Relaxed structures: TiTa5W6

Films of TiTa5W6 with (001) faces were cut to different thicknesses. Each has the bulk's composition, and bare surfaces. Indices refer to the conventional cell of the ordered crystal (Immm). On the cubic axes of the simpler crystal in which Ti and Ta aren't told apart, (001) is of the type {110}. The in-plane lattice was held at the bulk's, and all atoms relaxed.

TiTa5W6 (Immm), relaxed in PBEsol:
{"group": "Immm", "cell": {"a": 4.53, "b": 6.396, "c": 13.56}, "sites": [["Ta", "2d", 0, 0.5, 0], ["Ta", "4i", 0, 0, 0.3333], ["Ta", "4j", 0, 0.5, 0.3347], ["Ti", "2a", 0, 0, 0], ["W", "4h", 0, 0.2508, 0.5], ["W", "8l", 0, 0.2497, 0.1663]]}

TiTa5W6 (Immm), relaxed in r2SCAN+SOC:
{"group": "Immm", "cell": {"a": 4.553, "b": 6.432, "c": 13.656}, "sites": [["Ta", "2d", 0, 0.5, 0], ["Ta", "4i", 0, 0, 0.3332], ["Ta", "4j", 0, 0.5, 0.3348], ["Ti", "2a", 0, 0, 0], ["W", "4h", 0, 0.2502, 0.5], ["W", "8l", 0, 0.25, 0.1665]]}

The (001) surface of TiTa5W6 (Immm), 6.8 Å film, relaxed in r2SCAN:
12
Lattice="4.5531 0 0 0 6.4316 0 0 0 17.5247" pbc="T T F"
Ta 0 0 6.519
W 2.277 1.611 6.545
Ta 0 3.216 6.549
W 2.277 4.821 6.545
Ta 2.277 0 8.762
W 0 1.614 8.762
Ti 2.277 3.216 8.762
W 0 4.818 8.762
Ta 0 0 11.006
W 2.277 1.611 10.979
Ta 0 3.216 10.976
W 2.277 4.821 10.979

The (001) surface of TiTa5W6 (Immm), 6.8 Å film, relaxed in PBEsol:
12
Lattice="4.5295 0 0 0 6.3961 0 0 0 17.5247" pbc="T T F"
Ta 0 0 6.526
W 2.265 1.605 6.565
Ta 0 3.198 6.551
W 2.265 4.792 6.565
Ta 2.265 0 8.762
W 0 1.607 8.762
Ti 2.265 3.198 8.762
W 0 4.789 8.762
Ta 0 0 10.999
W 2.265 1.605 10.959
Ta 0 3.198 10.973
W 2.265 4.792 10.959

The (001) surface of TiTa5W6 (Immm), 6.8 Å film, relaxed in r2SCAN+SOC:
12
Lattice="4.5531 0 0 0 6.4318 0 0 0 17.5247" pbc="T T F"
Ta 0 0 6.521
W 2.277 1.611 6.548
Ta 0 3.216 6.547
W 2.277 4.821 6.548
Ta 2.277 0 8.762
W 0 1.614 8.762
Ti 2.277 3.216 8.762
W 0 4.818 8.762
Ta 0 0 11.004
W 2.277 1.611 10.977
Ta 0 3.216 10.978
W 2.277 4.821 10.977

The (001) surface of TiTa5W6 (Immm), 13.6 Å film, relaxed in r2SCAN:
24
Lattice="4.5531 0 0 0 6.4316 0 0 0 24.305" pbc="T T F"
Ta 0 0 6.513
W 2.277 1.61 6.544
W 2.277 4.822 6.544
Ta 0 3.216 6.558
Ta 2.277 0 8.748
W 0 1.609 8.734
Ti 2.277 3.216 8.748
W 0 4.822 8.734
Ta 0 0 11.024
W 2.277 1.609 11.015
Ta 0 3.216 10.999
W 2.277 4.823 11.015
Ta 2.277 0 13.306
W 0 1.607 13.29
Ta 2.277 3.216 13.281
W 0 4.825 13.29
Ti 0 0 15.557
W 2.277 1.606 15.571
Ta 0 3.216 15.557
W 2.277 4.825 15.571
Ta 2.277 0 17.747
W 0 1.606 17.761
Ta 2.277 3.216 17.792
W 0 4.825 17.761

The (001) surface of TiTa5W6 (Immm), 13.6 Å film, relaxed in PBEsol:
24
Lattice="4.5295 0 0 0 6.3961 0 0 0 24.305" pbc="T T F"
Ta 0 0 6.54
W 2.265 1.603 6.585
Ta 0 3.198 6.579
W 2.265 4.793 6.585
Ta 2.265 0 8.769
W 0 1.602 8.752
Ti 2.265 3.198 8.767
W 0 4.794 8.752
Ta 0 0 11.029
W 2.265 1.602 11.019
Ta 0 3.198 11.009
W 2.265 4.794 11.019
Ta 2.265 0 13.296
W 0 1.596 13.286
Ta 2.265 3.198 13.276
W 0 4.8 13.286
Ti 0 0 15.538
Ta 0 3.198 15.536
W 2.265 1.596 15.553
W 2.265 4.8 15.553
Ta 2.265 0 17.726
W 0 1.595 17.72
W 0 4.801 17.72
Ta 2.265 3.198 17.765

The (001) surface of TiTa5W6 (Immm), 13.6 Å film, relaxed in r2SCAN+SOC:
24
Lattice="4.5531 0 0 0 6.4318 0 0 0 24.305" pbc="T T F"
Ta 0 0 6.511
W 2.277 1.608 6.544
Ta 0 3.216 6.55
W 2.277 4.824 6.544
Ta 2.277 0 8.746
W 0 1.61 8.732
Ti 2.277 3.216 8.747
W 0 4.822 8.732
Ta 0 0 11.022
W 2.277 1.609 11.014
Ta 0 3.216 11.002
W 2.277 4.823 11.014
Ta 2.277 0 13.303
W 0 1.607 13.291
Ta 2.277 3.216 13.283
W 0 4.825 13.291
Ti 0 0 15.558
W 2.277 1.606 15.572
Ta 0 3.216 15.559
W 2.277 4.826 15.572
Ta 2.277 0 17.755
W 0 1.608 17.761
Ta 2.277 3.216 17.794
W 0 4.824 17.761

The (001) surface of TiTa5W6 (Immm), 20.3 Å film, relaxed in r2SCAN:
36
Lattice="4.5531 0 0 0 6.4316 0 0 0 31.0853" pbc="T T F"
Ta 0 0 6.485
W 2.277 1.609 6.512
Ta 0 3.216 6.531
W 2.277 4.822 6.512
Ta 2.277 0 8.718
W 0 1.61 8.708
Ti 2.277 3.216 8.719
W 0 4.822 8.708
Ta 0 0 10.996
W 2.277 1.608 10.99
Ta 0 3.216 10.972
W 2.277 4.824 10.99
Ta 2.277 0 13.284
W 0 1.608 13.269
Ta 2.277 3.216 13.261
W 0 4.824 13.269
Ti 0 0 15.543
W 2.277 1.605 15.543
Ta 0 3.216 15.543
W 2.277 4.826 15.543
Ta 2.277 0 17.802
W 0 1.608 17.816
Ta 2.277 3.216 17.824
W 0 4.824 17.816
Ta 0 0 20.089
W 2.277 1.608 20.096
Ta 0 3.216 20.113
W 2.277 4.824 20.096
Ta 2.277 0 22.367
W 0 1.61 22.378
Ti 2.277 3.216 22.366
W 0 4.822 22.378
Ta 0 0 24.6
W 2.277 1.609 24.573
Ta 0 3.216 24.554
W 2.277 4.822 24.573

The (001) surface of TiTa5W6 (Immm), 20.3 Å film, relaxed in PBEsol:
36
Lattice="4.5295 0 0 0 6.3961 0 0 0 31.0853" pbc="T T F"
Ta 0 0 6.544
W 2.265 1.602 6.586
Ta 0 3.198 6.581
W 2.265 4.794 6.586
Ta 2.265 0 8.768
W 0 1.604 8.753
Ti 2.265 3.198 8.765
W 0 4.792 8.753
Ta 0 0 11.027
W 2.265 1.601 11.02
Ta 0 3.198 11.008
W 2.265 4.795 11.02
Ta 2.265 0 13.296
W 0 1.597 13.287
Ta 2.265 3.198 13.28
W 0 4.799 13.287
Ti 0 0 15.543
W 2.265 1.593 15.543
Ta 0 3.198 15.543
W 2.265 4.803 15.543
Ta 2.265 0 17.789
W 0 1.597 17.798
Ta 2.265 3.198 17.806
W 0 4.799 17.798
Ta 0 0 20.059
W 2.265 1.601 20.065
Ta 0 3.198 20.077
W 2.265 4.795 20.065
Ta 2.265 0 22.318
W 0 1.604 22.333
Ti 2.265 3.198 22.32
W 0 4.792 22.333
Ta 0 0 24.541
W 2.265 1.602 24.499
Ta 0 3.198 24.505
W 2.265 4.794 24.499

The (001) surface of TiTa5W6 (Immm), 20.3 Å film, relaxed in r2SCAN+SOC:
36
Lattice="4.5531 0 0 0 6.4318 0 0 0 31.0853" pbc="T T F"
Ta 0 0 6.484
W 2.277 1.607 6.516
Ta 0 3.216 6.522
W 2.277 4.824 6.516
Ta 2.277 0 8.719
W 0 1.611 8.707
Ti 2.277 3.216 8.718
W 0 4.821 8.707
Ta 0 0 10.994
W 2.277 1.608 10.99
Ta 0 3.216 10.975
W 2.277 4.823 10.99
Ta 2.277 0 13.28
W 0 1.608 13.267
Ta 2.277 3.216 13.262
W 0 4.824 13.267
Ti 0 0 15.543
W 2.277 1.606 15.543
Ta 0 3.216 15.543
W 2.277 4.826 15.543
Ta 2.277 0 17.805
W 0 1.608 17.818
Ta 2.277 3.216 17.823
W 0 4.824 17.818
Ta 0 0 20.091
W 2.277 1.608 20.095
Ta 0 3.216 20.111
W 2.277 4.823 20.095
Ta 2.277 0 22.366
W 0 1.611 22.379
Ti 2.277 3.216 22.367
W 0 4.821 22.379
Ta 0 0 24.601
W 2.277 1.607 24.569
Ta 0 3.216 24.563
W 2.277 4.824 24.569
